Relaxed structures: NbMoPt4

In NbMoPt4, every Nb atom was replaced by V, Zr, Hf or Ta. Each began in the structure of NbMoPt4, and the atoms and the lattice relaxed within its symmetry.

NbMoPt4 (Pmmm), relaxed in vdW-DF3-opt1 (Quantum ESPRESSO):
{"group": "Pmmm", "cell": {"a": 2.777, "b": 3.956, "c": 8.389}, "sites": [["Mo", "1h", 0.5, 0.5, 0.5], ["Nb", "1a", 0, 0, 0], ["Pt", "2q", 0, 0, 0.3386], ["Pt", "2t", 0.5, 0.5, 0.1662]]}

NbMoPt4 (Pmmm), relaxed in r2SCAN+SOC (our DFT code):
{"group": "Pmmm", "cell": {"a": 2.779, "b": 3.966, "c": 8.403}, "sites": [["Mo", "1h", 0.5, 0.5, 0.5], ["Nb", "1a", 0, 0, 0], ["Pt", "2q", 0, 0, 0.3387], ["Pt", "2t", 0.5, 0.5, 0.1666]]}

NbMoPt4 (Pmmm), relaxed in HSE06 (our DFT code):
{"group": "Pmmm", "cell": {"a": 2.766, "b": 3.952, "c": 8.376}, "sites": [["Mo", "1h", 0.5, 0.5, 0.5], ["Nb", "1a", 0, 0, 0], ["Pt", "2q", 0, 0, 0.3389], ["Pt", "2t", 0.5, 0.5, 0.1664]]}

NbMoPt4 (Pmmm), relaxed in HISS (our DFT code):
{"group": "Pmmm", "cell": {"a": 2.752, "b": 3.949, "c": 8.352}, "sites": [["Mo", "1h", 0.5, 0.5, 0.5], ["Nb", "1a", 0, 0, 0], ["Pt", "2q", 0, 0, 0.3389], ["Pt", "2t", 0.5, 0.5, 0.1667]]}

ZrMoPt4 (Pmmm), relaxed in PBEsol (our DFT code):
{"group": "Pmmm", "cell": {"a": 2.827, "b": 3.917, "c": 8.513}, "sites": [["Mo", "1h", 0.5, 0.5, 0.5], ["Pt", "2q", 0, 0, 0.3417], ["Pt", "2t", 0.5, 0.5, 0.1717], ["Zr", "1a", 0, 0, 0]]}

ZrMoPt4 (Pmmm), relaxed in HISS (our DFT code):
{"group": "Pmmm", "cell": {"a": 2.861, "b": 3.878, "c": 8.504}, "sites": [["Mo", "1h", 0.5, 0.5, 0.5], ["Pt", "2q", 0, 0, 0.3421], ["Pt", "2t", 0.5, 0.5, 0.1703], ["Zr", "1a", 0, 0, 0]]}

HfMoPt4 (Pmmm), relaxed in HISS (our DFT code):
{"group": "Pmmm", "cell": {"a": 2.862, "b": 3.858, "c": 8.501}, "sites": [["Hf", "1a", 0, 0, 0], ["Mo", "1h", 0.5, 0.5, 0.5], ["Pt", "2q", 0, 0, 0.342], ["Pt", "2t", 0.5, 0.5, 0.1689]]}

TaMoPt4 (Pmmm), relaxed in vdW-DF3-opt1 (Quantum ESPRESSO):
{"group": "Pmmm", "cell": {"a": 2.787, "b": 3.943, "c": 8.39}, "sites": [["Mo", "1h", 0.5, 0.5, 0.5], ["Pt", "2q", 0, 0, 0.3385], ["Pt", "2t", 0.5, 0.5, 0.1656], ["Ta", "1a", 0, 0, 0]]}

TaMoPt4 (Pmmm), relaxed in r2SCAN+SOC (our DFT code):
{"group": "Pmmm", "cell": {"a": 2.788, "b": 3.95, "c": 8.399}, "sites": [["Mo", "1h", 0.5, 0.5, 0.5], ["Pt", "2q", 0, 0, 0.3385], ["Pt", "2t", 0.5, 0.5, 0.1657], ["Ta", "1a", 0, 0, 0]]}

TaMoPt4 (Pmmm), relaxed in HSE06 (our DFT code):
{"group": "Pmmm", "cell": {"a": 2.778, "b": 3.941, "c": 8.38}, "sites": [["Mo", "1h", 0.5, 0.5, 0.5], ["Pt", "2q", 0, 0, 0.3389], ["Pt", "2t", 0.5, 0.5, 0.166], ["Ta", "1a", 0, 0, 0]]}

TaMoPt4 (Pmmm), relaxed in HISS (our DFT code):
{"group": "Pmmm", "cell": {"a": 2.764, "b": 3.936, "c": 8.353}, "sites": [["Mo", "1h", 0.5, 0.5, 0.5], ["Pt", "2q", 0, 0, 0.3389], ["Pt", "2t", 0.5, 0.5, 0.1661], ["Ta", "1a", 0, 0, 0]]}

VMoPt4 (Pmmm), held on the lattice of NbMoPt4, relaxed in r2SCAN (our DFT code):
{"group": "Pmmm", "cell": {"a": 2.781, "b": 3.966, "c": 8.409}, "sites": [["Mo", "1h", 0.5, 0.5, 0.5], ["Pt", "2q", 0, 0, 0.336], ["Pt", "2t", 0.5, 0.5, 0.1606], ["V", "1a", 0, 0, 0]]}

VMoPt4 (Pmmm), held on the lattice of NbMoPt4, relaxed in PBEsol (our DFT code):
{"group": "Pmmm", "cell": {"a": 2.765, "b": 3.945, "c": 8.357}, "sites": [["Mo", "1h", 0.5, 0.5, 0.5], ["Pt", "2q", 0, 0, 0.3358], ["Pt", "2t", 0.5, 0.5, 0.1608], ["V", "1a", 0, 0, 0]]}

VMoPt4 (Pmmm), held on the lattice of NbMoPt4, relaxed in HISS (our DFT code):
{"group": "Pmmm", "cell": {"a": 2.752, "b": 3.949, "c": 8.352}, "sites": [["Mo", "1h", 0.5, 0.5, 0.5], ["Pt", "2q", 0, 0, 0.3363], ["Pt", "2t", 0.5, 0.5, 0.1617], ["V", "1a", 0, 0, 0]]}
